Cubic Pd3Si from first principles

This crystal was built from Ni3Si (Pm-3m) by replacing Ni by Pd.

Structure relaxed by r2SCAN in our DFT code. Relaxed separately: the hybrid HSE06 (our DFT code), PBEsol (GPAW) and the machine-learned potential MACE-MPA-0.

Computing times, on virtual CPUs of a shared AMD EPYC server
Method | k-points | One run
r2SCAN (our DFT code) | 11×11×11 | 19 s on 1 CPU
r2SCAN (VASP) | 11×11×11 | not given
PBEsol (GPAW) | 11×11×11 | not given
OFR2 (VASP) | 11×11×11 | not given
SCAN (VASP) | 11×11×11 | not given
HISS (our DFT code) | 9×9×9 | 20 s on 4 CPUs
HSE06 (our DFT code) | 9×9×9 | 19 s on 4 CPUs
RPA@PBEsol (VASP) | n/a | not given
MACE-MPA-0 | n/a | under 1 s on 1 CPU
PBEsol+DMFT (w2dynamics) | 18×18×18 | not given
One run is the wall time to compute the 4-atom cell from scratch, at fixed geometry with those k-points, plus any analysis of its bands, orbitals and charges, which differs between methods. The RPA's time for a cell covers about twenty starts of its program, on the primitive cell and several k-meshes, which count as one run. DMFT's k-points and times are for primitive cells, which can have fewer atoms, and one run covers its bands and all the iterations of its loop.

A machine-learned potential finds that this structure, once disturbed, distorts and gains at least 185 meV per atom. The Fermi velocity is from interpolated bands, which at times puts it 10 to 20% too low. HSE06 tends to make a metal's bands too wide and its moments too large, so a GGA is often nearer to measurement. The density of states is a broadened average over interpolated bands, and can be 20% or more from the value at the Fermi level itself.

The crystal is cubic, Pm-3m (No. 221), with a = 3.841 Å. Its sites are Si 1a (0, 0, 0); Pd 3c (0, 1/2, 1/2).

At 0 K, r2SCAN finds it unstable, with imaginary vibration at the zone centre (down to 91i cm⁻¹), though PBEsol finds no imaginary vibration at the zone centre. The RPA's numerical error is about 5 meV per atom in a crystal with a clear gap and 15 in one without (40 in a magnetic metal), or at times three times that, so it doesn't resolve smaller differences. In RPA@PBEsol (VASP), at the r2SCAN geometry and so with some strain energy, this crystal's formation energy from the elements is −0.429 eV/atom.

Formation energy (eV/atom): r2SCAN gives −0.394, HSE06 gives −0.533, PBEsol gives −0.465, MACE-MPA-0 gives −0.399
Volume per atom (Å³): r2SCAN gives 14.17, HSE06 gives 14.10, PBEsol gives 13.98, MACE-MPA-0 gives 14.56
Bulk modulus (GPa): HSE06 gives 194, MACE-MPA-0 gives 185
Density of states at E_F (states/eV per atom): r2SCAN gives 0.28, HSE06 gives 0.23, PBEsol gives 0.29
Shear modulus (GPa): HSE06 gives 70, MACE-MPA-0 gives 73
Debye temperature from elasticity (K): HSE06 gives 362, MACE-MPA-0 gives 370
Highest phonon at Γ (cm⁻¹): r2SCAN gives 242, HSE06 gives 245, PBEsol gives 248, MACE-MPA-0 gives 240
Mean Fermi velocity (10⁵ m/s): r2SCAN gives 2.4, HSE06 gives 2.9, PBEsol gives 2.4

It has no band gap in r2SCAN, and the states at the Fermi level are mainly Pd d. It has none in HISS or HSE06 either. Dynamical mean-field theory (PBEsol+DMFT in w2dynamics; U = 5.1 eV and J = 0.7 eV on Pd d) describes the paramagnet at 600 K. Such results depend on U and J. The paramagnet is a Fermi liquid. It has a mass enhancement of 1.1 and no large unscreened d moment.